Nb2Ta3 (I4/mmm)

Nb2Ta3 was derived from Nb2W3 (I4/mmm; itself made from W by substitution) by replacing W by Ta.

Method
r2SCAN: meta-GGA DFT (VASP), gave the structure
PBEsol: plane-wave DFT (VASP), relaxed for itself
PET-MAD-S 1.6: machine-learned potential, relaxed for itself

Computing times, on virtual CPUs of a shared Intel Xeon server
Method | k-points | One run
r2SCAN (VASP) | 11×11×11 | 4.7 min on 1 CPU
PBEsol (VASP) | 11×11×11 | 2.1 min on 1 CPU
LAK (VASP) | 11×11×11 | 9 min on 1 CPU
PET-MAD-S 1.6 | n/a | under 1 s on 1 CPU
One run is the wall time to compute the 5-atom cell from scratch, at fixed geometry with those k-points, plus any analysis of its bands, orbitals and charges, which differs between methods.

The density of states is a broadened average over interpolated bands, and can be 20% or more from the value at the Fermi level itself.

Structure
{"space_group": "I4/mmm (No. 139)", "abc_angstrom": [3.305, 3.305, 16.52], "angles": [90, 90, 90], "sites": [["Nb", "4e", 0, 0, 0.2993], ["Ta", "4e", 0, 0, 0.1006], ["Ta", "2b", 0, 0, 0.5]]}

Stability
At 0 K, PET-MAD-S 1.6 finds no imaginary vibration in a supercell of 80 atoms.

Properties
Property | r2SCAN | PBEsol | PET-MAD-S 1.6
Formation energy (eV/atom) | −0.003 | −0.003 | −0.001
Volume per atom (Å³) | 18.05 | 17.60 | 18.18
Bulk modulus (GPa) | n/a | n/a | 122
Density of states at E_F (states/eV per atom) | 1.34 | 1.39 | n/a

It has no band gap in r2SCAN, and the states at the Fermi level are mainly Ta d and Nb d.